Relaxed structures: ScAgSe2

Biaxial strain was applied to ScAgSe2 in the (10-10) plane. Positive strain is tensile. The atoms and the rest of the lattice relaxed, so that the only stress is the imposed one.

ScAgSe2 (P-3m1), relaxed in HSE06 (VASP):
{"group": "P-3m1", "cell": {"a": 3.895, "c": 6.674}, "sites": [["Ag", "1a", 0, 0, 0], ["Sc", "1b", 0, 0, 0.5], ["Se", "2d", "1/3", "2/3", 0.2707]]}

ScAgSe2 (P-3m1), relaxed in mBEEF (VASP):
{"group": "P-3m1", "cell": {"a": 3.922, "c": 6.656}, "sites": [["Ag", "1a", 0, 0, 0], ["Sc", "1b", 0, 0, 0.5], ["Se", "2d", "1/3", "2/3", 0.2704]]}

ScAgSe2 (P-3m1), relaxed in AM05 (SIESTA):
{"group": "P-3m1", "cell": {"a": 3.866, "c": 6.558}, "sites": [["Ag", "1a", 0, 0, 0], ["Sc", "1b", 0, 0, 0.5], ["Se", "2d", "1/3", "2/3", 0.2657]]}

ScAgSe2 (P-3m1), +0.75% biaxial strain in the (10-10) plane, relaxed in HSE06 (VASP):
{"group": "C2/m", "cell": {"a": 6.704, "b": 3.925, "c": 6.724, "beta": 90.39}, "sites": [["Ag", "2a", 0, 0, 0], ["Sc", "2c", 0, 0, 0.5], ["Se", "4i", 0.1671, 0.5, 0.7283]]}

ScAgSe2 (P-3m1), +0.75% biaxial strain in the (10-10) plane, relaxed in PBEsol (GPAW):
{"group": "C2/m", "cell": {"a": 6.627, "b": 3.882, "c": 6.508, "beta": 90.12}, "sites": [["Ag", "2a", 0, 0, 0], ["Sc", "2c", 0, 0, 0.5], ["Se", "4i", 0.1659, 0.5, 0.7368]]}

ScAgSe2 (P-3m1), +0.75% biaxial strain in the (10-10) plane, relaxed in r2SCAN (VASP):
{"group": "C2/m", "cell": {"a": 6.711, "b": 3.929, "c": 6.676, "beta": 90.27}, "sites": [["Ag", "2a", 0, 0, 0], ["Sc", "2c", 0, 0, 0.5], ["Se", "4i", 0.1666, 0.5, 0.7314]]}

ScAgSe2 (P-3m1), +0.75% biaxial strain in the (10-10) plane, relaxed in mBEEF (VASP):
{"group": "C2/m", "cell": {"a": 6.75, "b": 3.951, "c": 6.712, "beta": 93.68}, "sites": [["Ag", "2a", 0, 0, 0], ["Sc", "2c", 0, 0, 0.5], ["Se", "4i", 0.178, 0.5, 0.7278]]}

ScAgSe2 (P-3m1), +0.75% biaxial strain in the (10-10) plane, relaxed in AM05 (SIESTA):
{"group": "C2/m", "cell": {"a": 6.648, "b": 3.895, "c": 6.607, "beta": 90.03}, "sites": [["Ag", "2a", 0, 0, 0], ["Sc", "2c", 0, 0, 0.5], ["Se", "4i", 0.1656, 0.5, 0.7335]]}

ScAgSe2 (P-3m1), +1.5% biaxial strain in the (10-10) plane, relaxed in HSE06 (VASP):
{"group": "C2/m", "cell": {"a": 6.663, "b": 3.954, "c": 6.774, "beta": 91.31}, "sites": [["Ag", "2a", 0, 0, 0], ["Sc", "2c", 0, 0, 0.5], ["Se", "4i", 0.1693, 0.5, 0.7272]]}

ScAgSe2 (P-3m1), +1.5% biaxial strain in the (10-10) plane, relaxed in PBEsol (GPAW):
{"group": "C2/m", "cell": {"a": 6.58, "b": 3.911, "c": 6.557, "beta": 90.35}, "sites": [["Ag", "2a", 0, 0, 0], ["Sc", "2c", 0, 0, 0.5], ["Se", "4i", 0.1655, 0.5, 0.736]]}

ScAgSe2 (P-3m1), +1.5% biaxial strain in the (10-10) plane, relaxed in r2SCAN (VASP):
{"group": "C2/m", "cell": {"a": 6.669, "b": 3.958, "c": 6.726, "beta": 90.85}, "sites": [["Ag", "2a", 0, 0, 0], ["Sc", "2c", 0, 0, 0.5], ["Se", "4i", 0.1677, 0.5, 0.7304]]}

ScAgSe2 (P-3m1), +1.5% biaxial strain in the (10-10) plane, relaxed in mBEEF (VASP):
{"group": "C2/m", "cell": {"a": 6.735, "b": 3.98, "c": 6.77, "beta": 95.89}, "sites": [["Ag", "2a", 0, 0, 0], ["Sc", "2c", 0, 0, 0.5], ["Se", "4i", 0.185, 0.5, 0.7253]]}

ScAgSe2 (P-3m1), +1.5% biaxial strain in the (10-10) plane, relaxed in AM05 (SIESTA):
{"group": "C2/m", "cell": {"a": 6.602, "b": 3.924, "c": 6.655, "beta": 90.09}, "sites": [["Ag", "2a", 0, 0, 0], ["Sc", "2c", 0, 0, 0.5], ["Se", "4i", 0.1647, 0.5, 0.7328]]}

ScAgSe2 (P-3m1), +2.25% biaxial strain in the (10-10) plane, relaxed in HSE06 (VASP):
{"group": "C2/m", "cell": {"a": 6.628, "b": 3.983, "c": 6.827, "beta": 93.02}, "sites": [["Ag", "2a", 0, 0, 0], ["Sc", "2c", 0, 0, 0.5], ["Se", "4i", 0.1742, 0.5, 0.7256]]}

ScAgSe2 (P-3m1), +2.25% biaxial strain in the (10-10) plane, relaxed in PBEsol (GPAW):
{"group": "C2/m", "cell": {"a": 6.535, "b": 3.939, "c": 6.605, "beta": 90.74}, "sites": [["Ag", "2a", 0, 0, 0], ["Sc", "2c", 0, 0, 0.5], ["Se", "4i", 0.1656, 0.5, 0.7352]]}

ScAgSe2 (P-3m1), +2.25% biaxial strain in the (10-10) plane, relaxed in r2SCAN (VASP):
{"group": "C2/m", "cell": {"a": 6.63, "b": 3.987, "c": 6.777, "beta": 92.01}, "sites": [["Ag", "2a", 0, 0, 0], ["Sc", "2c", 0, 0, 0.5], ["Se", "4i", 0.1707, 0.5, 0.7291]]}

ScAgSe2 (P-3m1), +2.25% biaxial strain in the (10-10) plane, relaxed in mBEEF (VASP):
{"group": "C2/m", "cell": {"a": 6.757, "b": 4.009, "c": 6.838, "beta": 98.61}, "sites": [["Ag", "2a", 0, 0, 0], ["Sc", "2c", 0, 0, 0.5], ["Se", "4i", 0.1935, 0.5, 0.7212]]}

ScAgSe2 (P-3m1), +2.25% biaxial strain in the (10-10) plane, relaxed in AM05 (SIESTA):
{"group": "C2/m", "cell": {"a": 6.556, "b": 3.953, "c": 6.702, "beta": 90.25}, "sites": [["Ag", "2a", 0, 0, 0], ["Sc", "2c", 0, 0, 0.5], ["Se", "4i", 0.1642, 0.5, 0.732]]}

ScAgSe2 (P-3m1), +2.25% biaxial strain in the (10-10) plane, other dimensions held, relaxed in HSE06 (VASP):
{"group": "C2/m", "cell": {"a": 6.747, "b": 3.983, "c": 6.824, "beta": 90.0}, "sites": [["Ag", "2a", 0, 0, 0], ["Sc", "2c", 0, 0, 0.5], ["Se", "4i", 0.1657, 0.5, 0.2746]]}

ScAgSe2 (P-3m1), +2.25% biaxial strain in the (10-10) plane, other dimensions held, relaxed in PBEsol (GPAW):
{"group": "C2/m", "cell": {"a": 6.673, "b": 3.939, "c": 6.605, "beta": 90.0}, "sites": [["Ag", "2a", 0, 0, 0], ["Sc", "2c", 0, 0, 0.5], ["Se", "4i", 0.1653, 0.5, 0.2655]]}

ScAgSe2 (P-3m1), +2.25% biaxial strain in the (10-10) plane, other dimensions held, relaxed in r2SCAN (VASP):
{"group": "C2/m", "cell": {"a": 6.754, "b": 3.987, "c": 6.776, "beta": 90.0}, "sites": [["Ag", "2a", 0, 0, 0], ["Sc", "2c", 0, 0, 0.5], ["Se", "4i", 0.1657, 0.5, 0.2713]]}

ScAgSe2 (P-3m1), +2.25% biaxial strain in the (10-10) plane, other dimensions held, relaxed in mBEEF (VASP):
{"group": "C2/m", "cell": {"a": 6.792, "b": 4.009, "c": 6.808, "beta": 90.0}, "sites": [["Ag", "2a", 0, 0, 0], ["Sc", "2c", 0, 0, 0.5], ["Se", "4i", 0.1659, 0.5, 0.2746]]}

ScAgSe2 (P-3m1), +2.25% biaxial strain in the (10-10) plane, other dimensions held, relaxed in AM05 (SIESTA):
{"group": "C2/m", "cell": {"a": 6.696, "b": 3.953, "c": 6.705, "beta": 90.0}, "sites": [["Ag", "2a", 0, 0, 0], ["Sc", "2c", 0, 0, 0.5], ["Se", "4i", 0.1652, 0.5, 0.2689]]}
